CuGaS2 (F-43m)

CuGaS2 was derived from CuAlS2 (P-4m2) by replacing Al by Ga, then rearranging the Ga and Cu atoms into a pattern of space group F-43m.

Method
r2SCAN: meta-GGA DFT (VASP), gave the structure
PBEsol: plane-wave DFT (GPAW), relaxed for itself
SevenNet-0: machine-learned potential, relaxed for itself

Computing times, on virtual CPUs of a shared AMD EPYC server
Method | k-points | One run
r2SCAN (VASP) | 6×6×6 | not given
r2SCAN (GPAW) | 6×6×6 | 5 min on 8 CPUs
PBEsol (GPAW) | 6×6×6 | 4.8 min on 4 CPUs
HSE06 (VASP) | 3×3×3 | not given
SevenNet-0 | n/a | under 1 s on 1 CPU
One run is the wall time to compute the 16-atom cell from scratch, at fixed geometry with those k-points, plus any analysis of its bands, orbitals and charges, which differs between methods.

The formation energy's elemental references include the S8 molecule. The density of states is a broadened average over interpolated bands, and can be 20% or more from the value at the Fermi level itself.

Properties
Property | r2SCAN | PBEsol | SevenNet-0
Formation energy (eV/atom) | −0.610 | −0.521 | −0.506
Volume per atom (Å³) | 18.76 | 18.72 | 19.49
Bulk modulus (GPa) | n/a | n/a | 63
Density of states within 0.4 eV of E_F (states/eV per atom) | 0.22 | 0.23 | n/a

It has no band gap in r2SCAN, and the states at the Fermi level are mainly Cu d and S p.

Stability
At 0 K, SevenNet-0 finds no imaginary vibration at the zone centre. In r2SCAN another ordering, of space group P-4m2, lies 101 meV/atom lower.

Structure
The crystal is cubic (F-43m). Its primitive cell in POSCAR format:
CuGaS2
1.0
0 7.5149 0
-7.5149 0 0
3.7575 3.7575 5.3138
Ga Cu S
4 4 8
Direct
0.9912 0.9912 0.5176
0.9912 0.5264 0.5176
0.9912 0.9912 0.9824
0.5264 0.9912 0.9824
0.5052 0.9844 0.4896
0.5052 0.5052 0.4896
0.9844 0.5052 0.0104
0.5052 0.5052 0.0104
0.125 0.125 0.25
0.1307 0.6193 0.2385
0.6193 0.1307 0.2615
0.625 0.625 0.25
0.6193 0.1307 0.75
0.6193 0.6193 0.75
0.1307 0.1307 0.75
0.1307 0.6193 0.75